Orthorhombic CoSnAl2 from first principles

This crystal was derived from CoGaAl2 (Cmcm) by replacing Ga by Sn.

How was it computed?
Our DFT code relaxed the cell in r2SCAN, with our DFT code's soft PAW datasets, plane waves to 500 eV, Gaussian smearing of 0.1 eV. A copy was also relaxed with the hybrid HSE06 (our DFT code), PBEsol (our DFT code) and the machine-learned potential MACE-MPA-0.

Computing times, on virtual CPUs of a shared Intel Xeon server
Method | k-points | One run
r2SCAN (our DFT code) | 12×12×5 | 2 min on 1 CPU
PBEsol (our DFT code) | 12×12×5 | 82 s on 1 CPU
r2SCAN-L (VASP) | 12×12×5 | not given
r2SCAN+rVV10 (our DFT code) | 12×12×5 | 72 s on 1 CPU
HSE06 (our DFT code) | 10×10×4 | 81 s on 6 CPUs
HSE03 (our DFT code) | 10×10×4 | 71 s on 6 CPUs
MACE-MPA-0 | n/a | under 1 s on 1 CPU
One run is the wall time to compute the 8-atom cell from scratch, at fixed geometry with those k-points, plus any analysis of its bands, orbitals and charges, which differs between methods.

The cell's proportions changed by 25% as it relaxed. The properties listed below are for a state with no moment on Co. HSE06 tends to make a metal's bands too wide and its moments too large, so a GGA is often nearer to measurement. The density of states is a broadened average over interpolated bands, and can be 20% or more from the value at the Fermi level itself.

What does the calculation predict?
Property | r2SCAN | HSE06 | PBEsol | MACE-MPA-0
Formation energy (eV/atom) | −0.107 | −0.073 | −0.232 | −0.215
Volume per atom (Å³) | 15.87 | 15.74 | 15.79 | 16.10
Bulk modulus (GPa) | 116 | 119 | 114 | 107
Density of states at E_F (states/eV per atom) | 0.39 | 0.28 | 0.43 | n/a
Shear modulus (GPa) | 57 | 63 | 53 | 42
Debye temperature from elasticity (K) | 404 | 424 | 392 | 349
Highest phonon at Γ (cm⁻¹) | n/a | 340 | 335 | 291

It has no band gap in r2SCAN. It has none in HSE06 or HSE03 either.

What is known of its stability?
At 0 K, PBEsol finds no imaginary vibration at the zone centre.

Where are the atoms?
data_CoSnAl2
_symmetry_space_group_name_H-M 'Cmcm'
_symmetry_Int_Tables_number 63
_cell_length_a 3.734
_cell_length_b 8.883
_cell_length_c 7.656
_cell_angle_alpha 90
_cell_angle_beta 90
_cell_angle_gamma 90
loop_
_atom_site_label
_atom_site_fract_x
_atom_site_fract_y
_atom_site_fract_z
Al1 0 0.3483 0.0518
Co1 0 0.2307 0.75
Sn1 0 0.055 0.25